Crystal record: AgCuPbSiTe4 (I-4)

This crystal was modelled from AgCuCdSiTe4 (I-4) by replacing Cd by Pb.

Our DFT code relaxed the cell in r2SCAN, with our DFT code's soft PAW datasets, plane waves to 500 eV, Gaussian smearing of 0.1 eV. A copy was also relaxed with the hybrid HSE06 (our DFT code) and PBEsol (our DFT code).

Computing times, on virtual CPUs of a shared AMD EPYC server
Method | k-points | One run
r2SCAN (our DFT code) | 8×8×8 | 4.6 min on 1 CPU
PBEsol (our DFT code) | 8×8×8 | 2.7 min on 1 CPU
OFR2 (VASP) | 8×8×8 | not given
r2SCAN+rVV10 (our DFT code) | 8×8×8 | 1.9 min on 1 CPU
HSEsol (our DFT code) | 3×3×3 | 59 s on 2 CPUs
HSE06 (our DFT code) | 3×3×3 | 59 s on 2 CPUs
One run is the wall time to compute the 8-atom cell from scratch, at fixed geometry with those k-points, plus any analysis of its bands, orbitals and charges, which differs between methods. Semilocal runs correct the energies, forces and stresses of HSEsol (our DFT code) and HSE06 (our DFT code) for a coarse k-mesh, and a single run's time leaves them out.

A machine-learned potential finds that this structure, once disturbed, distorts and gains at least 10 meV per atom. Spin-orbit coupling is left out of the properties listed below, though the crystal holds Pb and Te. The HSE06 k-mesh is coarse, which can put its gap about 0.05 eV off.

The crystal is tetragonal (I-4). Its primitive cell in POSCAR format:
AgCuPbSiTe4
1.0
-1.7406 7.1521 0
-7.3441 -0.4962 0
4.5424 -3.328 4.7407
Si Cu Ag Pb Te
1 1 1 1 4
Direct
0.75 0.25 0.5
0.5 0.5 0
0 0 0
0.25 0.75 0.5
0.4153 0.887 0.0799
0.113 0.1928 0.5282
0.8072 0.3354 0.9201
0.6646 0.5847 0.4718

Si has 4 Te at 2.54 Å; Cu has 4 Te at 2.59 Å; Ag has 4 Te at 2.83 Å.

Band gap (eV): r2SCAN gives 0.56, HSE06 gives 0.90, PBEsol gives 0.33
Formation energy (eV/atom): r2SCAN gives −0.152, HSE06 gives −0.207, PBEsol gives −0.051
Volume per atom (Å³): r2SCAN gives 31.64, HSE06 gives 31.92, PBEsol gives 30.63
Harmonic-mean electron mass (m_e): r2SCAN gives 0.942, HSE06 gives 0.878
Harmonic-mean hole mass (m_e): r2SCAN gives 0.36, HSE06 gives 0.33

In r2SCAN the gap is indirect; the valence edge is mainly Te p; the conduction edge is mainly Pb p and Te p.

At 0 K, r2SCAN finds no imaginary vibration at the zone centre, though PBEsol finds a vibration that is very soft or unstable.